Hexagonal LuMn6Ge6 from first principles

The starting structure is Materials Project mp-3400.

Method
VASP relaxed the atoms and the lattice in PBE, with PBE PAW potentials (Mn_pv, Ge_d, Lu_3), a 520 eV cutoff, Gaussian smearing of 0.1 eV and 6×6×2 k-points along the computed cell's own vectors. The spins are collinear and spin–orbit coupling is left out, so no moment has an orbital part. An atom's moment is the part within a sphere round it, so the atoms' moments needn't add up to the cell's. In a test, such moments on V to Ni lay typically 0.2 to 0.4 μB from measured ordered moments. In a test, a search of spin orders like the one below ended with antiparallel spins for three in four known antiferromagnets, and with parallel ones for seven in eight ferromagnets.

Computing times, on virtual CPUs of a shared server
Method | k-points | Work | Runs | Total CPU time
PBE (VASP) | 6×6×2 | 1 cell of 26 atoms, relaxed | 7 | 6.3 h
A total includes any relaxation, mostly from another method's geometry, and further runs for band edges, spin states, other properties or references, whose cells and meshes can differ.

The PBE formation energy is against the pure elements, each relaxed by the same method, and has no fitted corrections. In a test on known compounds, such values lay typically 0.05 eV per atom from measured enthalpies, and over 0.18 in one case of ten. It doesn't show whether the crystal is stable against other compounds.

Results
Property | Method and value
Net spin moment of the 26-atom cell | PBE gives 0.00 μB
Formation energy | PBE gives −0.311 eV/atom
Volume | PBE gives 14.40 Å³ per atom

In PBE the state given has antiparallel spins that cancel, and no gap or one of under 0.1 eV. Its spins started with sizes of 4 μB on Mn. The cell was doubled to hold this order. The crystal was first relaxed from a start with parallel spins, and two other patterns of signs were then tried at that geometry. The lower lay 6 meV per atom of Mn below the first state, so it was relaxed in its turn and is the one given. The first had parallel spins, with a net moment of 23.06 μB for this cell. So small a difference leaves the true order open. The relaxation kept the symmetry of the atoms and their starting spins. Any distortions of under 0.02 Å were then averaged out.

Structure
The crystal is hexagonal (P6/mmm). Its 26-atom cell in JSON:
{"lattice_angstrom": [[5.1651, 0.0, 0.0], [-2.5826, 4.4731, 0.0], [0.0, 0.0, 16.2004]], "species": ["Mn", "Mn", "Mn", "Mn", "Mn", "Mn", "Mn", "Mn", "Mn", "Mn", "Mn", "Mn", "Ge", "Ge", "Ge", "Ge", "Ge", "Ge", "Ge", "Ge", "Ge", "Ge", "Ge", "Ge", "Lu", "Lu"], "fractional": [[0.5, 0.0, 0.1251], [0.5, 0.5, 0.1251], [0.0, 0.5, 0.1251], [0.5, 0.0, 0.3749], [0.5, 0.5, 0.3749], [0.0, 0.5, 0.3749], [0.5, 0.0, 0.6251], [0.5, 0.5, 0.6251], [0.0, 0.5, 0.6251], [0.5, 0.0, 0.8749], [0.5, 0.5, 0.8749], [0.0, 0.5, 0.8749], [0.0, 0.0, 0.0786], [0.0, 0.0, 0.4214], [0.3333, 0.6667, 0.25], [0.6667, 0.3333, 0.25], [0.3333, 0.6667, 0.0], [0.6667, 0.3333, 0.0], [0.0, 0.0, 0.5786], [0.0, 0.0, 0.9214], [0.3333, 0.6667, 0.75], [0.6667, 0.3333, 0.75], [0.3333, 0.6667, 0.5], [0.6667, 0.3333, 0.5], [0.0, 0.0, 0.25], [0.0, 0.0, 0.75]]}

Spin moments in μB, in the same order of atoms:
PBE: 2.09 2.09 2.09 −2.09 −2.09 −2.09 −2.09 −2.09 −2.09 2.09 2.09 2.09 −0.10 0.10 0.00 0.00 −0.11 −0.11 0.10 −0.10 0.00 0.00 0.11 0.11 0.00 0.00

Experiment
The measured lattice constant a is 5.211 Å (quoted by Mazet, 2000; the middle of 3 reports), while PBE gives 5.165 Å. The measured lattice constant c is 8.134 Å (quoted by Mazet, 2000; the middle of 3 reports), while PBE gives 8.100 Å. The measured ordered moment of Mn is 2.12 μB at 2 K (Mazet, 2000; it includes the orbital moment), while PBE gives 2.09 μB.